Relaxed structures: LaRh2GaGe

In LaRh2GaGe, one Ga atom in 5 was replaced by Al, Zn or Sn. All runs used one cell of 25 atoms, in which the atoms and the lattice relaxed.

LaRh2GaGe (I4mm), relaxed in r2SCAN+D3(BJ)-ATM+SOC:
{"group": "I4mm", "cell": {"a": 4.231, "c": 10.389}, "sites": [["Ga", "2a", 0, 0, 0.3705], ["Ge", "2a", 0, 0, 0.6299], ["La", "2a", 0, 0, 0.0006], ["Rh", "4b", 0, 0.5, 0.2474]]}

LaRh2GaGe (I4mm), relaxed in HSEsol:
{"group": "I4mm", "cell": {"a": 4.2, "c": 10.294}, "sites": [["Ga", "2a", 0, 0, 0.3699], ["Ge", "2a", 0, 0, 0.631], ["La", "2a", 0, 0, 0.0007], ["Rh", "4b", 0, 0.5, 0.247]]}

Al substituting for Ga in LaRh2GaGe (I4mm), 1 in 5, relaxed in r2SCAN:
{"group": "I4", "cell": {"a": 9.494, "c": 10.427}, "sites": [["Al", "2a", 0, 0, 0.9631], ["Ga", "8c", 0.0999, 0.2991, 0.4701], ["Ge", "2a", 0, 0, 0.2252], ["Ge", "8c", 0.1008, 0.3003, 0.7317], ["La", "2a", 0, 0, 0.6032], ["La", "8c", 0.1002, 0.3013, 0.1008], ["Rh", "4b", 0, 0.5, 0.3481], ["Rh", "8c", 0.0993, 0.8013, 0.3471], ["Rh", "8c", 0.0999, 0.7996, 0.8479]]}

Al substituting for Ga in LaRh2GaGe (I4mm), 1 in 5, relaxed in PBEsol:
{"group": "I4", "cell": {"a": 9.402, "c": 10.351}, "sites": [["Al", "2a", 0, 0, 0.965], ["Ga", "8c", 0.0999, 0.2992, 0.4726], ["Ge", "2a", 0, 0, 0.2237], ["Ge", "8c", 0.1008, 0.3005, 0.7297], ["La", "2a", 0, 0, 0.6031], ["La", "8c", 0.1002, 0.3012, 0.1008], ["Rh", "4b", 0, 0.5, 0.3481], ["Rh", "8c", 0.0992, 0.8013, 0.3471], ["Rh", "8c", 0.1001, 0.7992, 0.8475]]}

Al substituting for Ga in LaRh2GaGe (I4mm), 1 in 5, relaxed in r2SCAN+D3(BJ)-ATM+SOC:
{"group": "I4", "cell": {"a": 9.466, "c": 10.378}, "sites": [["Al", "2a", 0, 0, 0.9637], ["Ga", "8c", 0.0999, 0.2992, 0.4709], ["Ge", "2a", 0, 0, 0.2247], ["Ge", "8c", 0.1007, 0.3003, 0.7309], ["La", "2a", 0, 0, 0.603], ["La", "8c", 0.1002, 0.3012, 0.1008], ["Rh", "4b", 0, 0.5, 0.3482], ["Rh", "8c", 0.0993, 0.8012, 0.3472], ["Rh", "8c", 0.1, 0.7995, 0.848]]}

Al substituting for Ga in LaRh2GaGe (I4mm), 1 in 5, relaxed in HSE06:
{"group": "I4", "cell": {"a": 9.48, "c": 10.377}, "sites": [["Al", "2a", 0, 0, 0.9625], ["Ga", "8c", 0.0999, 0.2992, 0.4697], ["Ge", "2a", 0, 0, 0.2267], ["Ge", "8c", 0.1006, 0.3003, 0.7326], ["La", "2a", 0, 0, 0.6029], ["La", "8c", 0.1001, 0.3009, 0.1009], ["Rh", "4b", 0, 0.5, 0.3477], ["Rh", "8c", 0.0994, 0.8011, 0.3467], ["Rh", "8c", 0.0998, 0.7999, 0.8477]]}

Zn substituting for Ga in LaRh2GaGe (I4mm), 1 in 5, relaxed in r2SCAN:
{"group": "I4", "cell": {"a": 9.509, "c": 10.371}, "sites": [["Ga", "8c", 0.1003, 0.3, 0.4692], ["Ge", "2a", 0, 0, 0.2296], ["Ge", "8c", 0.1002, 0.3004, 0.7315], ["La", "2a", 0, 0, 0.6025], ["La", "8c", 0.1001, 0.2992, 0.1002], ["Rh", "4b", 0, 0.5, 0.3473], ["Rh", "8c", 0.0993, 0.8002, 0.3475], ["Rh", "8c", 0.1005, 0.7992, 0.8458], ["Zn", "2a", 0, 0, 0.975]]}

Zn substituting for Ga in LaRh2GaGe (I4mm), 1 in 5, relaxed in PBEsol:
{"group": "I4", "cell": {"a": 9.409, "c": 10.309}, "sites": [["Ga", "8c", 0.1006, 0.3003, 0.4715], ["Ge", "2a", 0, 0, 0.2278], ["Ge", "8c", 0.1002, 0.3004, 0.7292], ["La", "2a", 0, 0, 0.6015], ["La", "8c", 0.1002, 0.2992, 0.1001], ["Rh", "4b", 0, 0.5, 0.3471], ["Rh", "8c", 0.0993, 0.8001, 0.3475], ["Rh", "8c", 0.1002, 0.7998, 0.8459], ["Zn", "2a", 0, 0, 0.9782]]}

Zn substituting for Ga in LaRh2GaGe (I4mm), 1 in 5, relaxed in r2SCAN+D3(BJ)-ATM+SOC:
{"group": "I4", "cell": {"a": 9.48, "c": 10.326}, "sites": [["Ga", "8c", 0.1004, 0.3, 0.4699], ["Ge", "2a", 0, 0, 0.2289], ["Ge", "8c", 0.1002, 0.3004, 0.7308], ["La", "2a", 0, 0, 0.6023], ["La", "8c", 0.1001, 0.2992, 0.1001], ["Rh", "4b", 0, 0.5, 0.3474], ["Rh", "8c", 0.0993, 0.8003, 0.3475], ["Rh", "8c", 0.1004, 0.7993, 0.8459], ["Zn", "2a", 0, 0, 0.9757]]}

Zn substituting for Ga in LaRh2GaGe (I4mm), 1 in 5, relaxed in HSE06:
{"group": "I4", "cell": {"a": 9.507, "c": 10.322}, "sites": [["Ga", "8c", 0.1, 0.2998, 0.469], ["Ge", "2a", 0, 0, 0.2314], ["Ge", "8c", 0.1002, 0.3006, 0.7326], ["La", "2a", 0, 0, 0.6038], ["La", "8c", 0.0999, 0.2994, 0.1005], ["Rh", "4b", 0, 0.5, 0.347], ["Rh", "8c", 0.0994, 0.8002, 0.3472], ["Rh", "8c", 0.1011, 0.7981, 0.8449], ["Zn", "2a", 0, 0, 0.9731]]}

Sn substituting for Ga in LaRh2GaGe (I4mm), 1 in 5, relaxed in r2SCAN:
{"group": "I4", "cell": {"a": 9.516, "c": 10.556}, "sites": [["Ga", "8c", 0.1015, 0.3018, 0.4687], ["Ge", "2a", 0, 0, 0.2414], ["Ge", "8c", 0.1013, 0.3015, 0.7287], ["La", "2a", 0, 0, 0.5982], ["La", "8c", 0.1015, 0.3058, 0.1034], ["Rh", "4b", 0, 0.5, 0.3467], ["Rh", "8c", 0.1007, 0.7985, 0.3498], ["Rh", "8c", 0.1011, 0.7974, 0.8409], ["Sn", "2a", 0, 0, 0.9794]]}

Sn substituting for Ga in LaRh2GaGe (I4mm), 1 in 5, relaxed in PBEsol:
{"group": "I4", "cell": {"a": 9.425, "c": 10.476}, "sites": [["Ga", "8c", 0.1015, 0.3019, 0.4712], ["Ge", "2a", 0, 0, 0.2407], ["Ge", "8c", 0.1012, 0.3016, 0.7266], ["La", "2a", 0, 0, 0.598], ["La", "8c", 0.1013, 0.3053, 0.1032], ["Rh", "4b", 0, 0.5, 0.3465], ["Rh", "8c", 0.1009, 0.7981, 0.3498], ["Rh", "8c", 0.1012, 0.7972, 0.8408], ["Sn", "2a", 0, 0, 0.9803]]}

Sn substituting for Ga in LaRh2GaGe (I4mm), 1 in 5, relaxed in r2SCAN+D3(BJ)-ATM+SOC:
{"group": "I4", "cell": {"a": 9.488, "c": 10.507}, "sites": [["Ga", "8c", 0.1014, 0.3017, 0.4696], ["Ge", "2a", 0, 0, 0.2408], ["Ge", "8c", 0.1013, 0.3016, 0.728], ["La", "2a", 0, 0, 0.5984], ["La", "8c", 0.1015, 0.3056, 0.1031], ["Rh", "4b", 0, 0.5, 0.3468], ["Rh", "8c", 0.1007, 0.7985, 0.3499], ["Rh", "8c", 0.1011, 0.7972, 0.8409], ["Sn", "2a", 0, 0, 0.9796]]}

Sn substituting for Ga in LaRh2GaGe (I4mm), 1 in 5, relaxed in HSE06:
{"group": "I4", "cell": {"a": 9.494, "c": 10.52}, "sites": [["Ga", "8c", 0.1018, 0.302, 0.4681], ["Ge", "2a", 0, 0, 0.2419], ["Ge", "8c", 0.1011, 0.3013, 0.7297], ["La", "2a", 0, 0, 0.5976], ["La", "8c", 0.1016, 0.3057, 0.1036], ["Rh", "4b", 0, 0.5, 0.3462], ["Rh", "8c", 0.1007, 0.7983, 0.8409], ["Rh", "8c", 0.1007, 0.7986, 0.3492], ["Sn", "2a", 0, 0, 0.9802]]}

Sn substituting for Ga in LaRh2GaGe (I4mm), 1 in 5, relaxed in HSEsol:
{"group": "I4", "cell": {"a": 9.408, "c": 10.429}, "sites": [["Ga", "8c", 0.1018, 0.302, 0.4688], ["Ge", "2a", 0, 0, 0.2416], ["Ge", "8c", 0.1011, 0.3013, 0.729], ["La", "2a", 0, 0, 0.5971], ["La", "8c", 0.1016, 0.3056, 0.1034], ["Rh", "4b", 0, 0.5, 0.3463], ["Rh", "8c", 0.1007, 0.7982, 0.8411], ["Rh", "8c", 0.1008, 0.7984, 0.3494], ["Sn", "2a", 0, 0, 0.9806]]}
